Crystal record: Ni5Co2Cu4 (Cm)

Ni5Co2Cu4 was modelled from Ni5Cu6 (C2/m) by replacing 33.3% of the Cu by Co in an ordered pattern.

Method
Structure relaxed by PBEsol in our DFT code. Also run on that structure: the hybrid HSE06 (our DFT code). Relaxed separately: the machine-learned potential MACE-MPA-0.

Computing times, on virtual CPUs of a shared AMD EPYC server
Method | k-points | One run
PBEsol (our DFT code) | 10×6×10 | 2.3 min on 4 CPUs
r2SCAN (VASP) | 10×6×10 | not given
HSE06 (our DFT code) | 10×6×10 | 17 min on 16 CPUs
MACE-MPA-0 | n/a | under 1 s on 1 CPU
One run is the wall time to compute the 11-atom cell from scratch, at fixed geometry with those k-points, plus any analysis of its bands, orbitals and charges, which differs between methods.

HSE06 tends to make a metal's bands too wide and its moments too large, so a GGA is often nearer to measurement. Bulk Ni5Co2Cu4 was computed with parallel spins. At its relaxed geometry under PBEsol, the lower of two antiparallel starts ends within 15 meV per magnetic atom, so the true order is left open.

Properties
Formation energy (eV/atom): PBEsol gives 0.069, MACE-MPA-0 gives 0.062
Spin moment per atom (μB): PBEsol gives 0.53, HSE06 gives 0.71
Volume per atom (Å³): PBEsol gives 10.72, MACE-MPA-0 gives 11.33
Bulk modulus (GPa): MACE-MPA-0 gives 172

It has no band gap in PBEsol, and the states at the Fermi level are mainly Ni d and Co d. It has none in HSE06 either.

Stability
At 0 K, MACE-MPA-0 finds no imaginary vibration in a supercell of 22 atoms. In PBEsol it is unstable against its elements.

Structure
The crystal is monoclinic (Cm). Its primitive cell in fractional coordinates:
a, b, c = 3.498, 5.526, 6.554 Å; α, β, γ = 104.58°, 105.48°, 90°
Ni 0.001 0.993 0.0019
Ni 0.2731 0.3635 0.5463
Ni 0.7279 0.6388 0.4557
Ni 0.3618 0.8119 0.7236
Ni 0.6379 0.1795 0.2758
Cu 0.091 0.4539 0.182
Cu 0.8194 0.0917 0.6387
Cu 0.4552 0.2704 0.9104
Cu 0.5453 0.728 0.0907
Co 0.904 0.5524 0.808
Co 0.1835 0.9169 0.367